CaGdCuO4 (I4mm)

This crystal was modelled from SrGdCuO4 (I4mm; itself made from Sr2CuO4 by substitution) by replacing Sr by Ca.

PBEsol: plane-wave DFT (VASP), gave the structure
MACE-MPA-0: machine-learned potential, relaxed for itself

Computing times, on virtual CPUs of a shared server
Method | k-points | One run
PBEsol (VASP) | 11×11×11 | 2.9 min on 8 CPUs
MACE-MPA-0 | n/a | under 1 s on 1 CPU
One run is the wall time to compute the 7-atom cell from scratch, at fixed geometry with those k-points, plus any analysis of its bands, orbitals and charges, which differs between methods.

A machine-learned potential finds that this structure, once disturbed, distorts and gains at least 20 meV per atom. The density of states is a broadened average over interpolated bands, and can be 20% or more from the value at the Fermi level itself. PBEsol often misses the gap of magnetic compounds like this one. PBEsol: Without U the 4f levels lie too near the Fermi level. The spins were started parallel, and another order may lie lower.

Formation energy (eV/atom): PBEsol gives −2.332, MACE-MPA-0 gives −2.352
Spin moment per atom (μB): PBEsol gives 1.00
Volume per atom (Å³): PBEsol gives 11.70, MACE-MPA-0 gives 12.19
Bulk modulus (GPa): MACE-MPA-0 gives 152
Density of states at E_F (states/eV per atom): PBEsol gives 0.26

It has no band gap in PBEsol, and the states at the Fermi level are mainly Cu d and O p.

At 0 K, MACE-MPA-0 finds it unstable, with imaginary vibration in a supercell of 56 atoms (down to 118i cm⁻¹).

The crystal is tetragonal (I4mm). Its primitive cell in fractional coordinates:
a, b, c = 3.726, 3.726, 6.462 Å; α, β, γ = 106.76°, 106.76°, 90°
O 0.9949 0.4949 0.9898
O 0.8306 0.8306 0.6613
O 0.1752 0.1752 0.3503
O 0.4949 0.9949 0.9898
Cu 0.0033 0.0033 0.0067
Ca 0.6403 0.6403 0.2806
Gd 0.3608 0.3608 0.7215